Ba3As2S8 (P-3m1)

This crystal was derived from Ba3P2S8 (P-3m1) by replacing P by As.

Method
We optimised the atoms and lattice with plane-wave r2SCAN in VASP, keeping the symmetry. We then ran the hybrid HSE06 (VASP) and rSCAN (VASP) on the result. For comparison we relaxed it with PBEsol (GPAW).

Computing times, on virtual CPUs of a shared Intel Xeon server
Method | k-points | One run
r2SCAN (VASP) | 5×5×3 | not given
PBEsol (GPAW) | 5×5×3 | 98 s on 2 CPUs
rSCAN (VASP) | 5×5×3 | not given
HSE06 (VASP) | 3×3×2 | not given
PBE0-1/3 (VASP) | 3×3×2 | not given
One run is the wall time to compute the 13-atom cell from scratch, at fixed geometry with those k-points, plus any analysis of its bands, orbitals and charges, which differs between methods.

A machine-learned potential finds that this structure, once disturbed, distorts and gains at least 14 meV per atom. The formation energy's elemental references include the S8 molecule. Optical values are for the mean permittivity over polarisations, from direct transitions, broadened by 0.1 eV or more, and lack excitons, local fields and phonons. They have a k-mesh of their own (8×8×4), which can leave them a few per cent off. For HSE06 they come from the transitions of r2SCAN, all moved by the difference between the direct gaps, which can jump by a few tenths of an eV where that gap changes its k-point or its bands. The onset of absorption is not the band gap. In tests on known crystals, it was typically 23% too low in PBEsol and 8% too low in r2SCAN, but 9% too high with the hybrid HSE06. In tests on transparent crystals, the index at 589 nm was typically 11% too high in PBEsol and 6% too high in r2SCAN, and 3 or 4% off with the hybrid HSE06.

Structure
Trigonal, P-3m1 (No. 164), with a = 6.781 Å, c = 8.828 Å
As 2d (2/3, 1/3, 0.212)
S 2d (1/3, 2/3, 0.029), 6i (0.3290, 0.1645, 0.310)
Ba 1a (0, 0, 0), 2d (1/3, 2/3, 0.374)

As has 4 S at 2.13 to 2.16 Å.

Stability
At 0 K, PBEsol finds it unstable, with imaginary vibration at the zone centre (down to 58i cm⁻¹).

Properties
Property | r2SCAN | HSE06 | PBEsol | rSCAN
Band gap (eV) | 1.58 | 2.31 | 0.82 | 1.54
Formation energy (eV/atom) | −1.311 | n/a | −1.113 | n/a
Volume per atom (Å³) | 27.04 | n/a | 25.88 | n/a
Onset of strong absorption (10 per μm), in eV | 3.39 | 3.97 | 2.80 | 3.36
Reflectance at 589 nm (%) | 19.1 | 16.3 | 23.2 | 19.3
Refractive index at 589 nm | 2.55 | 2.36 | 2.84 | 2.56

In r2SCAN the gap is nearly direct; the valence edge is mainly S p; the conduction edge is mainly S p and As s. PBE0-1/3 typically makes a semiconductor's gap 1.1 eV too wide. The hybrid PBE0-1/3 in the program VASP disagrees on the band gap, giving 3.61 eV.